Relaxed structures: PbO2

Biaxial strain was applied to PbO2 in the (110) plane. Positive strain is tensile. The atoms and the rest of the lattice relaxed, so that the only stress is the imposed one.

PbO2 (P42/mnm), relaxed in PBEsol (Quantum ESPRESSO):
{"group": "P4_2/mnm", "cell": {"a": 4.994, "c": 3.404}, "sites": [["O", "4f", 0.1924, 0.8076, 0.5], ["Pb", "2a", 0, 0, 0]]}

PbO2 (P42/mnm), relaxed in LDA (VASP):
{"group": "P4_2/mnm", "cell": {"a": 4.942, "c": 3.397}, "sites": [["O", "4f", 0.1926, 0.8074, 0.5], ["Pb", "2a", 0, 0, 0]]}

PbO2 (P42/mnm), -0.5% biaxial strain in the (110) plane, relaxed in r2SCAN (VASP):
{"group": "Cmmm", "cell": {"a": 7.027, "b": 7.077, "c": 3.395}, "sites": [["O", "4h", 0.1928, 0, 0.5], ["O", "4i", 0, 0.3069, 0], ["Pb", "2a", 0, 0, 0], ["Pb", "2c", 0, 0.5, 0.5]]}

PbO2 (P42/mnm), -0.5% biaxial strain in the (110) plane, relaxed in PBEsol (Quantum ESPRESSO):
{"group": "Cmmm", "cell": {"a": 7.027, "b": 7.076, "c": 3.387}, "sites": [["O", "4h", 0.1925, 0, 0.5], ["O", "4i", 0, 0.3073, 0], ["Pb", "2a", 0, 0, 0], ["Pb", "2c", 0, 0.5, 0.5]]}

PbO2 (P42/mnm), -0.5% biaxial strain in the (110) plane, relaxed in LDA (VASP):
{"group": "Cmmm", "cell": {"a": 6.954, "b": 7.004, "c": 3.38}, "sites": [["O", "4h", 0.1927, 0, 0.5], ["O", "4i", 0, 0.307, 0], ["Pb", "2a", 0, 0, 0], ["Pb", "2c", 0, 0.5, 0.5]]}

PbO2 (P42/mnm), -0.5% biaxial strain in the (110) plane, relaxed in SCAN+rVV10 (VASP):
{"group": "Cmmm", "cell": {"a": 6.98, "b": 7.03, "c": 3.396}, "sites": [["O", "4h", 0.1929, 0, 0.5], ["O", "4i", 0, 0.3068, 0], ["Pb", "2a", 0, 0, 0], ["Pb", "2c", 0, 0.5, 0.5]]}

PbO2 (P42/mnm), +0.5% biaxial strain in the (110) plane, relaxed in r2SCAN (VASP):
{"group": "Cmmm", "cell": {"a": 7.048, "b": 7.097, "c": 3.43}, "sites": [["O", "4g", 0.1924, 0.5, 0], ["O", "4j", 0, 0.1926, 0.5], ["Pb", "2a", 0, 0, 0], ["Pb", "2c", 0, 0.5, 0.5]]}

PbO2 (P42/mnm), +0.5% biaxial strain in the (110) plane, relaxed in PBEsol (Quantum ESPRESSO):
{"group": "Cmmm", "cell": {"a": 7.048, "b": 7.097, "c": 3.421}, "sites": [["O", "4g", 0.1921, 0.5, 0], ["O", "4j", 0, 0.1923, 0.5], ["Pb", "2a", 0, 0, 0], ["Pb", "2c", 0, 0.5, 0.5]]}

PbO2 (P42/mnm), +0.5% biaxial strain in the (110) plane, relaxed in LDA (VASP):
{"group": "Cmmm", "cell": {"a": 6.974, "b": 7.024, "c": 3.414}, "sites": [["O", "4g", 0.1922, 0.5, 0], ["O", "4j", 0, 0.1925, 0.5], ["Pb", "2a", 0, 0, 0], ["Pb", "2c", 0, 0.5, 0.5]]}

PbO2 (P42/mnm), +0.5% biaxial strain in the (110) plane, relaxed in SCAN+rVV10 (VASP):
{"group": "Cmmm", "cell": {"a": 7.001, "b": 7.051, "c": 3.431}, "sites": [["O", "4g", 0.1926, 0.5, 0], ["O", "4j", 0, 0.1929, 0.5], ["Pb", "2a", 0, 0, 0], ["Pb", "2c", 0, 0.5, 0.5]]}

PbO2 (P42/mnm), +1% biaxial strain in the (110) plane, relaxed in r2SCAN (VASP):
{"group": "Cmmm", "cell": {"a": 7.033, "b": 7.133, "c": 3.447}, "sites": [["O", "4g", 0.1921, 0.5, 0], ["O", "4j", 0, 0.1926, 0.5], ["Pb", "2a", 0, 0, 0], ["Pb", "2c", 0, 0.5, 0.5]]}

PbO2 (P42/mnm), +1% biaxial strain in the (110) plane, relaxed in PBEsol (Quantum ESPRESSO):
{"group": "Cmmm", "cell": {"a": 7.035, "b": 7.133, "c": 3.438}, "sites": [["O", "4g", 0.1918, 0.5, 0], ["O", "4j", 0, 0.1922, 0.5], ["Pb", "2a", 0, 0, 0], ["Pb", "2c", 0, 0.5, 0.5]]}

PbO2 (P42/mnm), +1% biaxial strain in the (110) plane, relaxed in LDA (VASP):
{"group": "Cmmm", "cell": {"a": 6.96, "b": 7.059, "c": 3.431}, "sites": [["O", "4g", 0.1919, 0.5, 0], ["O", "4j", 0, 0.1924, 0.5], ["Pb", "2a", 0, 0, 0], ["Pb", "2c", 0, 0.5, 0.5]]}

PbO2 (P42/mnm), +1% biaxial strain in the (110) plane, relaxed in SCAN+rVV10 (VASP):
{"group": "Cmmm", "cell": {"a": 6.986, "b": 7.086, "c": 3.448}, "sites": [["O", "4g", 0.1923, 0.5, 0], ["O", "4j", 0, 0.1928, 0.5], ["Pb", "2a", 0, 0, 0], ["Pb", "2c", 0, 0.5, 0.5]]}

PbO2 (P42/mnm), +1% biaxial strain in the (110) plane, other dimensions held, relaxed in r2SCAN (VASP):
{"group": "Cmmm", "cell": {"a": 7.062, "b": 7.133, "c": 3.447}, "sites": [["O", "4g", 0.1921, 0.5, 0], ["O", "4j", 0, 0.1924, 0.5], ["Pb", "2a", 0, 0, 0], ["Pb", "2c", 0, 0.5, 0.5]]}

PbO2 (P42/mnm), +1% biaxial strain in the (110) plane, other dimensions held, relaxed in PBEsol (Quantum ESPRESSO):
{"group": "Cmmm", "cell": {"a": 7.062, "b": 7.133, "c": 3.438}, "sites": [["O", "4g", 0.1918, 0.5, 0], ["O", "4j", 0, 0.1921, 0.5], ["Pb", "2a", 0, 0, 0], ["Pb", "2c", 0, 0.5, 0.5]]}

PbO2 (P42/mnm), +1% biaxial strain in the (110) plane, other dimensions held, relaxed in LDA (VASP):
{"group": "Cmmm", "cell": {"a": 6.989, "b": 7.059, "c": 3.431}, "sites": [["O", "4g", 0.1919, 0.5, 0], ["O", "4j", 0, 0.1923, 0.5], ["Pb", "2a", 0, 0, 0], ["Pb", "2c", 0, 0.5, 0.5]]}

PbO2 (P42/mnm), +1% biaxial strain in the (110) plane, other dimensions held, relaxed in SCAN+rVV10 (VASP):
{"group": "Cmmm", "cell": {"a": 7.015, "b": 7.086, "c": 3.448}, "sites": [["O", "4g", 0.1923, 0.5, 0], ["O", "4j", 0, 0.1927, 0.5], ["Pb", "2a", 0, 0, 0], ["Pb", "2c", 0, 0.5, 0.5]]}
